Relaxed structures: HgTiNSb

In HgTiNSb, every Ti atom was replaced by Zr, Mo or Hf. Each began in the structure of HgTiNSb, and the atoms and the lattice relaxed within its symmetry.

HgTiNSb (P3m1), unstable to distortion according to a learned potential, relaxed in PBE (VASP):
{"group": "P3m1", "cell": {"a": 4.356, "c": 5.954}, "sites": [["Hg", "1c", "2/3", "1/3", 0.9171], ["N", "1a", 0, 0, 0.8725], ["Sb", "1c", "2/3", "1/3", 0.3906], ["Ti", "1a", 0, 0, 0.5798]]}

HgHfNSb (P3m1), unstable to distortion according to a learned potential, relaxed in PBE (VASP):
{"group": "P3m1", "cell": {"a": 4.426, "c": 6.13}, "sites": [["Hf", "1a", 0, 0, 0.5805], ["Hg", "1c", "2/3", "1/3", 0.9095], ["N", "1a", 0, 0, 0.8912], ["Sb", "1c", "2/3", "1/3", 0.3788]]}

HgHfNSb (P3m1), held on the lattice of HgTiNSb, relaxed in PBE (VASP):
{"group": "P3m1", "cell": {"a": 4.356, "c": 5.954}, "sites": [["Hf", "1a", 0, 0, 0.5826], ["Hg", "1c", "2/3", "1/3", 0.9008], ["N", "1a", 0, 0, 0.903], ["Sb", "1c", "2/3", "1/3", 0.3736]]}
